Relaxed structures: MoP

In MoP, one Mo atom in 18 was replaced by Cu, Zr or Au. All runs used one cell of 36 atoms, in which the atoms and the lattice relaxed.

Cu substituting for Mo in MoP (P3m1), 1 in 18, relaxed in r2SCAN:
{"group": "R3m", "cell": {"a": 9.719, "c": 19.066}, "sites": [["Cu", "3a", 0, 0, 0.1651], ["Mo", "3a", 0, 0, 0.0013], ["Mo", "3a", 0, 0, 0.3326], ["Mo", "3a", 0, 0, 0.4992], ["Mo", "3a", 0, 0, 0.6661], ["Mo", "3a", 0, 0, 0.8342], ["Mo", "18c", 0.0009, 0.3342, 0.3333], ["Mo", "18c", 0.0016, 0.3337, 0.5001], ["P", "9b", 0.2201, 0.11, 0.7501], ["P", "9b", 0.2211, 0.4422, 0.0839], ["P", "9b", 0.2217, 0.4434, 0.7485], ["P", "9b", 0.2218, 0.1109, 0.2514], ["P", "9b", 0.2218, 0.4436, 0.2492], ["P", "9b", 0.2221, 0.1111, 0.9172]]}

Cu substituting for Mo in MoP (P3m1), 1 in 18, relaxed in PBEsol:
{"group": "R3m", "cell": {"a": 9.624, "c": 19.034}, "sites": [["Cu", "3a", 0, 0, 0.4984], ["Mo", "3a", 0, 0, 0.1674], ["Mo", "3a", 0, 0, 0.3343], ["Mo", "3a", 0, 0, 0.6664], ["Mo", "3a", 0, 0, 0.8328], ["Mo", "3a", 0, 0, 0.9994], ["Mo", "18c", 0.0005, 0.3338, 0.6667], ["Mo", "18c", 0.0015, 0.3337, 0.8334], ["P", "9b", 0.2203, 0.1101, 0.0832], ["P", "9b", 0.2205, 0.1103, 0.5843], ["P", "9b", 0.2211, 0.4423, 0.4173], ["P", "9b", 0.2218, 0.4435, 0.5827], ["P", "9b", 0.2222, 0.1111, 0.2505], ["P", "9b", 0.2222, 0.4443, 0.0822]]}

Cu substituting for Mo in MoP (P3m1), 1 in 18, relaxed in HSE06:
{"group": "R3m", "cell": {"a": 9.622, "c": 19.018}, "sites": [["Cu", "3a", 0, 0, 0.4982], ["Mo", "3a", 0, 0, 0.1677], ["Mo", "3a", 0, 0, 0.3345], ["Mo", "3a", 0, 0, 0.6661], ["Mo", "3a", 0, 0, 0.8326], ["Mo", "3a", 0, 0, 0.9994], ["Mo", "18c", 0.0014, 0.3344, 0.6667], ["Mo", "18c", 0.0016, 0.3339, 0.8334], ["P", "9b", 0.2197, 0.1098, 0.0835], ["P", "9b", 0.2209, 0.4418, 0.4174], ["P", "9b", 0.2214, 0.4428, 0.0813], ["P", "9b", 0.2218, 0.4437, 0.5824], ["P", "9b", 0.2218, 0.1109, 0.5851], ["P", "9b", 0.2222, 0.4443, 0.9173]]}

Zr substituting for Mo in MoP (P3m1), 1 in 18, relaxed in r2SCAN:
{"group": "R3m", "cell": {"a": 9.754, "c": 19.174}, "sites": [["Mo", "3a", 0, 0, 0.1668], ["Mo", "3a", 0, 0, 0.3329], ["Mo", "3a", 0, 0, 0.6675], ["Mo", "3a", 0, 0, 0.8332], ["Mo", "3a", 0, 0, 0.9998], ["Mo", "18c", 0.0016, 0.3337, 0.8333], ["Mo", "18c", 0.0025, 0.3353, 0.6666], ["P", "9b", 0.2188, 0.4376, 0.0811], ["P", "9b", 0.2191, 0.4383, 0.2525], ["P", "9b", 0.2207, 0.1103, 0.0835], ["P", "9b", 0.2217, 0.4434, 0.4167], ["P", "9b", 0.2219, 0.111, 0.9158], ["P", "9b", 0.2222, 0.4444, 0.9172], ["Zr", "3a", 0, 0, 0.5]]}

Zr substituting for Mo in MoP (P3m1), 1 in 18, relaxed in PBEsol:
{"group": "R3m", "cell": {"a": 9.661, "c": 19.13}, "sites": [["Mo", "3a", 0, 0, 0.3341], ["Mo", "3a", 0, 0, 0.4999], ["Mo", "3a", 0, 0, 0.6664], ["Mo", "3a", 0, 0, 0.8335], ["Mo", "3a", 0, 0, 0.9996], ["Mo", "18c", 0.0016, 0.3338, 0.5], ["Mo", "18c", 0.0024, 0.3351, 0.3333], ["P", "9b", 0.2191, 0.4383, 0.748], ["P", "9b", 0.2194, 0.4388, 0.9189], ["P", "9b", 0.2208, 0.1104, 0.7501], ["P", "9b", 0.2217, 0.4434, 0.0833], ["P", "9b", 0.2221, 0.111, 0.5825], ["P", "9b", 0.2222, 0.4444, 0.5838], ["Zr", "3a", 0, 0, 0.1666]]}

Zr substituting for Mo in MoP (P3m1), 1 in 18, relaxed in HSE06:
{"group": "R3m", "cell": {"a": 9.654, "c": 19.118}, "sites": [["Mo", "3a", 0, 0, 0.1668], ["Mo", "3a", 0, 0, 0.3331], ["Mo", "3a", 0, 0, 0.6673], ["Mo", "3a", 0, 0, 0.8332], ["Mo", "3a", 0, 0, 0.9997], ["Mo", "18c", 0.0017, 0.3337, 0.8333], ["Mo", "18c", 0.0028, 0.3355, 0.6666], ["P", "9b", 0.2186, 0.4371, 0.0812], ["P", "9b", 0.219, 0.4381, 0.2525], ["P", "9b", 0.2204, 0.1102, 0.0835], ["P", "9b", 0.2217, 0.4434, 0.4166], ["P", "9b", 0.2219, 0.1109, 0.9156], ["P", "9b", 0.2222, 0.1111, 0.2507], ["Zr", "3a", 0, 0, 0.4999]]}

Au substituting for Mo in MoP (P3m1), 1 in 18, relaxed in r2SCAN:
{"group": "R3m", "cell": {"a": 9.754, "c": 19.143}, "sites": [["Au", "3a", 0, 0, 0.4959], ["Mo", "3a", 0, 0, 0.1677], ["Mo", "3a", 0, 0, 0.3336], ["Mo", "3a", 0, 0, 0.6677], ["Mo", "3a", 0, 0, 0.8327], ["Mo", "3a", 0, 0, 0.9994], ["Mo", "18c", 0.003, 0.3351, 0.6667], ["Mo", "18c", 0.0032, 0.3343, 0.8335], ["P", "9b", 0.2182, 0.4363, 0.0792], ["P", "9b", 0.2193, 0.1096, 0.0838], ["P", "9b", 0.2203, 0.4406, 0.2538], ["P", "9b", 0.2212, 0.4423, 0.4176], ["P", "9b", 0.2221, 0.111, 0.9155], ["P", "9b", 0.2222, 0.1111, 0.2507]]}

Au substituting for Mo in MoP (P3m1), 1 in 18, relaxed in PBEsol:
{"group": "R3m", "cell": {"a": 9.657, "c": 19.115}, "sites": [["Au", "3a", 0, 0, 0.1611], ["Mo", "3a", 0, 0, 0.0001], ["Mo", "3a", 0, 0, 0.3349], ["Mo", "3a", 0, 0, 0.4996], ["Mo", "3a", 0, 0, 0.6661], ["Mo", "3a", 0, 0, 0.8343], ["Mo", "18c", 0.0028, 0.3344, 0.3333], ["Mo", "18c", 0.0029, 0.3344, 0.5003], ["P", "9b", 0.2179, 0.4358, 0.746], ["P", "9b", 0.2194, 0.1097, 0.7504], ["P", "9b", 0.2211, 0.4422, 0.0844], ["P", "9b", 0.2213, 0.4426, 0.92], ["P", "9b", 0.2221, 0.1111, 0.5823], ["P", "9b", 0.2222, 0.1111, 0.9175]]}

Au substituting for Mo in MoP (P3m1), 1 in 18, relaxed in HSE06:
{"group": "R3m", "cell": {"a": 9.653, "c": 19.094}, "sites": [["Au", "3a", 0, 0, 0.4943], ["Mo", "3a", 0, 0, 0.1678], ["Mo", "3a", 0, 0, 0.3335], ["Mo", "3a", 0, 0, 0.6681], ["Mo", "3a", 0, 0, 0.8328], ["Mo", "3a", 0, 0, 0.9994], ["Mo", "18c", 0.0028, 0.3345, 0.8336], ["Mo", "18c", 0.0034, 0.3349, 0.6667], ["P", "9b", 0.2177, 0.4354, 0.0787], ["P", "9b", 0.2191, 0.1095, 0.084], ["P", "9b", 0.2209, 0.4418, 0.2539], ["P", "9b", 0.221, 0.4419, 0.4178], ["P", "9b", 0.222, 0.111, 0.9155], ["P", "9b", 0.2221, 0.4442, 0.9176]]}
